Crystal record: Sn2PbS2Se (Cmcm)

Sn2PbS2Se was modelled from Pb3S2Se (I4/mmm; itself made from PbS by substitution) by replacing 66.7% of the Pb by Sn in an ordered pattern.

The geometry is from PBEsol (our DFT code, 420 eV cutoff) under symmetry constraints. Values from the machine-learned potential MACE-MPA-0, r2SCAN+rVV10 (our DFT code) and PBE (VASP) follow a separate relaxation.

Computing times, on virtual CPUs of a shared Intel Xeon (Granite Rapids) server
Method | k-points | One run
PBEsol (our DFT code) | 4×4×4 | 87 s on 1 CPU
PBE (VASP) | 4×4×4 | not given
r2SCAN+rVV10 (our DFT code) | 4×4×4 | 75 s on 1 CPU
HSE06 (VASP) | 3×3×3 | not given
MACE-MPA-0 | n/a | under 1 s on 1 CPU
One run is the wall time to compute the 12-atom cell from scratch, at fixed geometry with those k-points, plus any analysis of its bands, orbitals and charges, which differs between methods.

The formation energy's elemental references include the S8 molecule.

{"space_group": "Cmcm (No. 63)", "abc_angstrom": [5.876, 17.531, 5.874], "angles": [90, 90, 90], "sites": [["S", "4c", 0, 0.0829, 0.75], ["S", "4c", 0, 0.588, 0.25], ["Se", "4c", 0, 0.2474, 0.25], ["Sn", "4c", 0, 0.2498, 0.75], ["Sn", "4c", 0, 0.0794, 0.25], ["Pb", "4c", 0, 0.4194, 0.25]]}

Pb has 5 S at 2.94 to 2.96 and 1 Se at 3.02 Å.

The polar vibrations of monochalcogenides of Ge, Sn or Pb are sensitive to the pseudopotential, the basis and, with a narrow gap or none, the k-mesh. Under one functional, two programs can differ on them by tens of cm⁻¹, and even on whether the cell is stable, so a difference between methods needn't come from the functional. At 0 K, PBEsol finds it unstable, with imaginary vibration at the zone centre (down to 70i cm⁻¹).

Method | Formation energy (eV/atom) | Volume per atom (Å³)
PBEsol | −0.479 | 25.21
MACE-MPA-0 | −0.457 | 26.78
r2SCAN+rVV10 | −0.539 | 25.73
PBE | −0.457 | 26.56

It has no band gap in PBEsol.